Computed properties of Mg2ZrO4 (I-42d)

This crystal was built from Mg2GeO4 (I-42d; itself made from Zn2SiO4 by substitution) by replacing Ge by Zr.

Method
The geometry is from PBEsol (VASP, 520 eV cutoff) under symmetry constraints. Values from r2SCAN (our DFT code) follow a separate relaxation.

Computing times, on virtual CPUs of a shared Intel Xeon (Granite Rapids) server
Method | k-points | One run
PBEsol (VASP) | 5×5×5 | not given
r2SCAN (our DFT code) | 5×5×5 | 77 s on 2 CPUs
One run is the wall time to compute the 14-atom cell from scratch, at fixed geometry with those k-points, plus any analysis of its bands, orbitals and charges, which differs between methods.

Structure
{"space_group": "I-42d (No. 122)", "abc_angstrom": [7.242, 7.242, 7.224], "angles": [90, 90, 90], "sites": [["O", "16e", 0.2695, 0.0261, 0.107], ["Mg", "8d", 0.1149, 0.25, 0.125], ["Zr", "4b", 0, 0, 0.5]]}

Mg has 4 O at 1.97 Å; Zr has 4 O at 1.97 Å.

Properties
Property | PBEsol | r2SCAN
Band gap (eV) | 3.62 | 4.36
Formation energy (eV/atom) | −2.932 | −3.104
Volume per atom (Å³) | 13.53 | 13.54
Mean static permittivity | 11.4 | n/a
Bulk modulus (GPa) | 73 | n/a
Harmonic-mean electron mass (m_e) | 0.441 | 0.464
Harmonic-mean hole mass (m_e) | 1.63 | 1.69
Mean electronic permittivity | 3.31 | n/a
Shear modulus (GPa) | 27 | n/a
Debye temperature from elasticity (K) | 387 | n/a

In PBEsol the gap is direct; the valence edge is mainly O p. Local-orbital LDA in the program SIESTA has no result, as its relaxation didn't settle in 14 steps.

Stability
At 0 K, PBEsol finds no imaginary vibration at the zone centre.